Tetragonal NiSiF6 from first principles

This crystal was built from MgSiF6 (P4/mmm; itself made from AlF3 by substitution) by replacing Mg by Ni.

We optimised the atoms and lattice with plane-wave rev-vdW-DF2 in VASP, keeping the symmetry.

Computing times, on virtual CPUs of a shared server
Method | k-points | One run
rev-vdW-DF2 (VASP) | 9×9×4 | 4.8 min on 4 CPUs
One run is the wall time to compute the 8-atom cell from scratch, at fixed geometry with those k-points, plus any analysis of its bands, orbitals and charges, which differs between methods.

A machine-learned potential finds that this structure, once disturbed, distorts and gains at least 136 meV per atom. The density of states is a broadened average over interpolated bands, and can be 20% or more from the value at the Fermi level itself. rev-vdW-DF2 often misses the gap of magnetic compounds like this one. The spins were started parallel, and another order may lie lower.

{"space_group": "P4/mmm (No. 123)", "abc_angstrom": [3.652, 3.652, 8.813], "angles": [90, 90, 90], "sites": [["F", "2f", 0, 0.5, 0], ["F", "2g", 0, 0, 0.3187], ["F", "2e", 0, 0.5, 0.5], ["Ni", "1a", 0, 0, 0], ["Si", "1b", 0, 0, 0.5]]}

Method | Formation energy (eV/atom) | Spin moment per atom (μB) | Volume per atom (Å³) | Density of states at E_F (states/eV per atom)
rev-vdW-DF2 | −2.394 | 0.15 | 14.69 | 0.32

It has no band gap in rev-vdW-DF2, and the states at the Fermi level are mainly Ni d. Local-orbital LDA in the program CP2K disagrees on the volume per atom, giving 13.51 Å³.